Computed properties of PbSiGe6 (Amm2)

This crystal was built from SnGe3 (Cmcm; itself made from Ge by substitution) by replacing Sn by Si, then replacing 50% of the Si by Pb in an ordered pattern.

We optimised the atoms and lattice with plane-wave r2SCAN in VASP, keeping the symmetry. For comparison we relaxed it with PBE (GPAW) and the machine-learned potential SevenNet-0.

Computing times, on virtual CPUs of a shared server
Method | k-points | One run
r2SCAN (VASP) | 6×6×9 | not given
r2SCAN (GPAW) | 6×6×9 | 3.1 min on 8 CPUs
PBE (GPAW) | 6×6×9 | 4.4 min on 2 CPUs
rSCAN (GPAW) | 6×6×9 | 9.7 min on 2 CPUs
SevenNet-0 | n/a | under 1 s on 1 CPU
One run is the wall time to compute the 8-atom cell from scratch, at fixed geometry with those k-points, plus any analysis of its bands, orbitals and charges, which differs between methods.

The density of states is a broadened average over interpolated bands, and can be 20% or more from the value at the Fermi level itself.

The crystal is orthorhombic (Amm2). Its primitive cell in JSON:
{"lattice_angstrom": [[4.1078, -5.8291, 0.0], [4.1078, 5.8291, 0.0], [0.0, 0.0, 4.0929]], "species": ["Ge", "Ge", "Ge", "Ge", "Ge", "Ge", "Pb", "Si"], "fractional": [[0.819, 0.7057, 0.75], [0.1894, 0.8106, 0.75], [0.2943, 0.181, 0.75], [0.6834, 0.811, 0.25], [0.8265, 0.1735, 0.25], [0.189, 0.3166, 0.25], [0.6868, 0.3132, 0.75], [0.3117, 0.6883, 0.25]]}

At 0 K, SevenNet-0 finds no imaginary vibration in a supercell of 16 atoms. In r2SCAN it is unstable against its elements.

Formation energy (eV/atom): r2SCAN gives 0.136, PBE gives 0.132, SevenNet-0 gives 0.103
Volume per atom (Å³): r2SCAN gives 24.50, PBE gives 25.61, SevenNet-0 gives 25.79
Bulk modulus (GPa): SevenNet-0 gives 47
Density of states within 0.4 eV of E_F (states/eV per atom): r2SCAN gives 0.07, PBE gives 0.11

It has no band gap in r2SCAN, and the states at the Fermi level are mainly Ge p and Ge s.